Tetragonal EuPt2S3 from first principles

The starting structure is that of BaPt2S3 (P41212), with Ba replaced by Eu.

Method
VASP relaxed the atoms and the lattice in PBE+U, with PBE PAW potentials (S, Eu, Pt), a 520 eV cutoff, Gaussian smearing of 0.05 eV, U = 6 eV on Eu f and 3×3×2 k-points along the computed cell's own vectors. The spins are collinear and spin–orbit coupling is left out, so no moment has an orbital part. An atom's moment is the part within a sphere round it, so the atoms' moments needn't add up to the cell's. In a test, a search of spin orders like the one below ended with antiparallel spins for three in four known antiferromagnets, and with parallel ones for seven in eight ferromagnets.

Computing times, on virtual CPUs of a shared server
Method | k-points | Work | Runs | Total CPU time
PBE+U (VASP) | 3×3×2 | 1 cell of 24 atoms, relaxed | 6 | 8.6 h
A total includes any relaxation, mostly from another method's geometry, and further runs for band edges, spin states, other properties or references, whose cells and meshes can differ.

The PBE+U formation energy is against the pure elements, each relaxed by the same method. It includes the fitted corrections of Wang et al. (2021) that the Materials Project uses: −0.503 eV for each S. In a test on known compounds, such values lay typically 0.05 eV per atom from measured enthalpies, and over 0.18 in one case of ten. It doesn't show whether the crystal is stable against other compounds.

Structure
The crystal is tetragonal, P41212 (No. 92), with a = 6.821 Å, c = 12.111 Å. These and the sites are of the conventional cell, and the computed one has 24 atoms.

Element | Site | Position | Spin moment in PBE+U (μB)
S | 8b | 0.3480, 0.2508, 0.2484 | −0.02
S | 4a | 0.2481, 0.2481, 0 | 0.00
Eu | 4a | 0.7013, 0.7013, 0 | 6.74
Pt | 8b | 0.2475, 0.0002, 0.1264 | −0.01

Results
Property | Method and value
Net spin moment of the 24-atom cell | PBE+U gives 28.00 μB
Formation energy | PBE+U gives −1.164 eV/atom
Volume | PBE+U gives 23.48 Å³ per atom

In PBE+U the state given has parallel spins, and a gap at the computed k-points. Its spins started with sizes of 7 μB on Eu. The crystal was first relaxed from a start with parallel spins, and two other patterns of signs were then tried at that geometry. The first state is the one given. The nearest other had antiparallel spins that don't cancel, with a net moment of 14.00 μB for this cell, and lay within 1 meV per atom of Eu of it, above or below. So small a difference leaves the true order open. The relaxation kept the symmetry of the atoms and their starting spins. Any distortions of under 0.02 Å were then averaged out.